Relaxed structures: InGa3Se4

One point defect at a time was put into InGa3Se4: Se vacancy (site 2 of 4); Ga-on-Se antisite (site 3 of 4); Se vacancy (site 4 of 4). The perfect cell has 32 atoms. Its lattice was held, and the atoms relaxed.

A neutral Ga-on-Se antisite (site 3 of 4) in InGa3Se4 (P3m1), 32-atom cell, spin-polarized, relaxed in PBE+D3(BJ):
{"group": "P3m1", "cell": {"a": 7.659, "c": 16.181}, "sites": [["Ga", "1a", 0, 0, 0.1713], ["Ga", "1a", 0, 0, 0.3233], ["Ga", "1c", "2/3", "1/3", 0.1254], ["Ga", "1c", "2/3", "1/3", 0.8351], ["Ga", "3d", 0.0074, 0.5037, 0.3223], ["Ga", "3d", 0.0183, 0.5092, 0.1697], ["Ga", "3d", 0.167, 0.3339, 0.8376], ["In", "1c", "2/3", "1/3", 0.6734], ["In", "3d", 0.1674, 0.3348, 0.6754], ["Se", "1a", 0, 0, 0.59], ["Se", "1a", 0, 0, 0.9082], ["Se", "1c", "2/3", "1/3", 0.389], ["Se", "3d", 0.001, 0.5005, 0.588], ["Se", "3d", 0.1654, 0.3308, 0.3959], ["Se", "3d", 0.1656, 0.3313, 0.0969], ["Se", "3d", 0.5014, 0.0029, 0.909]]}

A neutral Se vacancy (site 4 of 4) in InGa3Se4 (P3m1), 32-atom cell, relaxed in PBE+D3(BJ):
{"group": "P3m1", "cell": {"a": 7.659, "c": 16.181}, "sites": [["Ga", "1a", 0, 0, 0.174], ["Ga", "1a", 0, 0, 0.3253], ["Ga", "1c", "2/3", "1/3", 0.834], ["Ga", "3d", 0.0005, 0.5003, 0.1753], ["Ga", "3d", 0.1638, 0.3276, 0.8332], ["Ga", "3d", 0.5001, 0.0001, 0.3268], ["In", "1c", "2/3", "1/3", 0.6725], ["In", "3d", 0.1467, 0.2935, 0.6692], ["Se", "1a", 0, 0, 0.9098], ["Se", "1c", "2/3", "1/3", 0.1045], ["Se", "1c", "2/3", "1/3", 0.3976], ["Se", "3d", 0.0011, 0.5005, 0.9038], ["Se", "3d", 0.0041, 0.5021, 0.5886], ["Se", "3d", 0.1658, 0.3316, 0.3977], ["Se", "3d", 0.1671, 0.3342, 0.1036]]}
